Relaxed structures: ZnNbF6

Films of ZnNbF6 were cut with (10-10) or (11-20) faces. Each has the bulk's composition, and bare surfaces. The in-plane lattice was held at the bulk's, and all atoms relaxed.

ZnNbF6 (R-3), relaxed in r2SCAN+rVV10:
{"group": "R-3", "cell": {"a": 4.989, "c": 14.202}, "sites": [["F", "18f", 0.0039, 0.6461, 0.2494], ["Nb", "3b", 0, 0, 0.5], ["Zn", "3a", 0, 0, 0]]}

The (11-20) surface of ZnNbF6 (R-3), 10.5 Å film, relaxed in r2SCAN:
32
Lattice="7.5632 -0.1322 0 -0.538 5.5427 0 0 0 22.9569" pbc="T T F"
F 0.383 4.491 6.633
F 2.14 2.484 6.834
F 5.779 2.678 6.937
Zn 3.954 2.73 7.512
Nb 0.276 3.062 7.805
F 7.218 1.148 8.508
F 3.769 4.416 8.476
F 4.075 1.468 9.007
F 6.584 3.806 9.092
F 1.564 2.928 9.187
F 1.323 5.504 9.466
Zn 7.501 -0.028 10.094
Nb 3.183 5.42 10.133
F 5.618 -0.018 10.733
F 0.325 1.622 11.344
F 3.047 3.869 11.273
F 3.187 1.083 11.613
F -0.072 4.379 11.684
F 5.458 2.591 12.224
Nb -0.209 2.828 12.824
Zn 3.575 2.601 12.863
F 1.652 2.744 13.491
F 1.41 5.32 13.769
F 7 1.105 13.95
F 3.954 4.31 13.864
F 3.858 1.425 14.449
F 6.769 3.7 14.481
Nb 2.699 5.186 15.152
Zn 6.584 5.386 15.445
F 4.758 5.438 16.02
F 1.373 0.221 16.123
F 2.592 3.757 16.324

The (11-20) surface of ZnNbF6 (R-3), 10.5 Å film, relaxed in PBEsol:
32
Lattice="7.6531 0.0002 0 -0.4472 5.5494 0 0 0 22.9569" pbc="T T F"
F 0.39 4.407 6.549
F 2.199 2.488 6.816
F 5.883 2.743 6.953
Zn 4.031 2.778 7.496
Nb 0.319 3.026 7.773
F 7.404 1.244 8.474
F 3.854 4.479 8.46
F 4.143 1.549 9.006
F 6.762 3.945 9.044
F 1.6 2.963 9.148
F 1.914 0.005 9.565
Zn 7.617 0.08 10.108
Nb 3.351 5.492 10.124
F 5.695 0.042 10.665
F 3.186 3.891 11.23
F 0.264 1.667 11.311
F 3.339 1.108 11.645
F -0.03 4.433 11.727
F 5.561 2.733 12.292
Zn 3.64 2.695 12.849
Nb -0.196 2.833 12.833
F 1.689 2.769 13.392
F 1.556 5.361 13.809
F 4.047 4.379 13.913
F 7.113 1.226 13.951
F 3.852 1.531 14.483
F 6.954 3.846 14.497
Nb 2.837 5.298 15.184
Zn 6.778 5.547 15.461
F 5.373 0.032 16.004
F 1.404 0.287 16.141
F 2.765 3.917 16.407

The (11-20) surface of ZnNbF6 (R-3), 10.5 Å film, relaxed in r2SCAN+rVV10:
32
Lattice="7.4521 -0.2347 0 -0.6058 5.5073 0 0 0 22.9569" pbc="T T F"
F 0.331 4.489 6.675
F 2.011 2.41 6.85
F 5.626 2.571 6.96
Zn 3.805 2.652 7.586
Nb 0.192 3.046 7.825
F 7.052 1.024 8.524
F 3.675 4.382 8.486
F 4.037 1.456 9.111
F 6.392 3.655 9.135
F 1.523 2.938 9.183
F 1.823 -0.02 9.41
Zn 7.379 -0.13 10.112
Nb 3.038 5.317 10.158
F 5.525 -0.122 10.809
F 0.341 1.66 11.306
F 2.874 3.754 11.294
F 3.083 0.976 11.651
F -0.057 4.389 11.662
F 5.351 2.523 12.147
Zn 3.496 2.532 12.845
Nb -0.221 2.826 12.799
F 1.6 2.656 13.547
F 6.839 0.946 13.846
F 3.878 4.254 13.822
F 1.295 5.206 13.774
F 3.823 1.378 14.433
F 6.594 3.527 14.471
Nb 2.626 5.098 15.132
Zn 6.464 5.257 15.371
F 4.643 5.338 15.997
F 1.412 0.226 16.107
F 2.486 3.655 16.281
